Relaxed structures: Fe2CoNiB4

Biaxial strain was applied to Fe2CoNiB4 in the (010) plane. Positive strain is tensile. Indices refer to the conventional cell of the ordered crystal (Pm). The atoms and the rest of the lattice relaxed, so that the only stress is the imposed one.

Fe2CoNiB4 (Pm), spin-polarized, relaxed in PBEsol (VASP):
{"group": "Pm", "cell": {"a": 3.939, "b": 2.988, "c": 5.204, "beta": 90.57}, "sites": [["B", "1a", 0.1184, 0, 0.0368], ["B", "1a", 0.3798, 0, 0.5287], ["B", "1b", 0.6228, 0.5, 0.463], ["B", "1b", 0.8772, 0.5, 0.9698], ["Co", "1a", 0.6246, 0, 0.1778], ["Fe", "1a", 0.8735, 0, 0.6755], ["Fe", "1b", 0.1264, 0.5, 0.3239], ["Ni", "1b", 0.3773, 0.5, 0.8244]]}

Fe2CoNiB4 (Pm), +1% biaxial strain in the (010) plane, spin-polarized, relaxed in PBEsol (VASP):
{"group": "Pm", "cell": {"a": 3.978, "b": 2.957, "c": 5.256, "beta": 90.57}, "sites": [["B", "1a", 0.1179, 0, 0.0368], ["B", "1a", 0.3809, 0, 0.5287], ["B", "1b", 0.6225, 0.5, 0.463], ["B", "1b", 0.8771, 0.5, 0.9698], ["Co", "1a", 0.6243, 0, 0.1776], ["Fe", "1a", 0.8736, 0, 0.6756], ["Fe", "1b", 0.1263, 0.5, 0.3241], ["Ni", "1b", 0.3773, 0.5, 0.8244]]}

Fe2CoNiB4 (Pm), +2% biaxial strain in the (010) plane, spin-polarized, relaxed in PBEsol (VASP):
{"group": "Pm", "cell": {"a": 4.017, "b": 2.928, "c": 5.309, "beta": 90.57}, "sites": [["B", "1a", 0.1177, 0, 0.037], ["B", "1a", 0.3817, 0, 0.5285], ["B", "1b", 0.6224, 0.5, 0.4629], ["B", "1b", 0.877, 0.5, 0.9699], ["Co", "1a", 0.6241, 0, 0.1774], ["Fe", "1a", 0.8735, 0, 0.6757], ["Fe", "1b", 0.1263, 0.5, 0.3244], ["Ni", "1b", 0.3772, 0.5, 0.8243]]}

Fe2CoNiB4 (Pm), +3% biaxial strain in the (010) plane, spin-polarized, relaxed in PBEsol (VASP):
{"group": "Pm", "cell": {"a": 4.057, "b": 2.901, "c": 5.361, "beta": 90.57}, "sites": [["B", "1a", 0.1177, 0, 0.0372], ["B", "1a", 0.3823, 0, 0.5282], ["B", "1b", 0.6226, 0.5, 0.4628], ["B", "1b", 0.8768, 0.5, 0.9699], ["Co", "1a", 0.6241, 0, 0.1773], ["Fe", "1a", 0.8732, 0, 0.6758], ["Fe", "1b", 0.1264, 0.5, 0.3247], ["Ni", "1b", 0.3769, 0.5, 0.8241]]}

Fe2CoNiB4 (Pm), +3% biaxial strain in the (010) plane, other dimensions held, spin-polarized, relaxed in PBEsol (VASP):
{"group": "Pm", "cell": {"a": 4.057, "b": 2.988, "c": 5.361, "beta": 90.57}, "sites": [["B", "1a", 0.1154, 0, 0.0368], ["B", "1a", 0.3835, 0, 0.5273], ["B", "1b", 0.6208, 0.5, 0.4632], ["B", "1b", 0.8788, 0.5, 0.9708], ["Co", "1a", 0.6249, 0, 0.1779], ["Fe", "1a", 0.8727, 0, 0.6756], ["Fe", "1b", 0.127, 0.5, 0.3243], ["Ni", "1b", 0.3768, 0.5, 0.8241]]}
